Crystal record: CrRuCl6 (R3)

This crystal was derived from CrFeCl6 (R3; itself made from FeCl3 by substitution) by replacing Fe by Ru.

The geometry is from rev-vdW-DF2 (VASP, 500 eV cutoff) under symmetry constraints.

Computing times, on virtual CPUs of a shared server
Method | k-points | One run
rev-vdW-DF2 (VASP) | 7×7×7 | not given
r2SCAN (Quantum ESPRESSO) | 7×7×7 | 21 min on 12 CPUs
One run is the wall time to compute the 8-atom cell from scratch, at fixed geometry with those k-points, plus any analysis of its bands, orbitals and charges, which differs between methods.

The density of states is a broadened average over interpolated bands, and can be 20% or more from the value at the Fermi level itself. rev-vdW-DF2 often misses the gap of magnetic compounds like this one. Bulk CrRuCl6 was computed with one antiparallel order, which can lower its symmetry. At its relaxed geometry under rev-vdW-DF2, the parallel order ends within 15 meV per magnetic atom, so the true order is left open.

The crystal is trigonal (R3). Its primitive cell in fractional coordinates:
a, b, c = 6.611, 6.611, 6.611 Å; α, β, γ = 53.27°, 53.27°, 53.27°
Cl 0.9243 0.5723 0.2672
Cl 0.2672 0.9243 0.5723
Cl 0.4252 0.7303 0.0806
Cl 0.7303 0.0806 0.4252
Cl 0.0806 0.4252 0.7303
Cl 0.5723 0.2672 0.9243
Cr 0.3334 0.3334 0.3334
Ru 0.6666 0.6666 0.6666

Property | rev-vdW-DF2
Formation energy (eV/atom) | −0.963
Spin moment per atom (μB) | 0.25
Volume per atom (Å³) | 21.51
Density of states at E_F (states/eV per atom) | 0.80

It has no band gap in rev-vdW-DF2, and the states at the Fermi level are mainly Ru d and Cl p.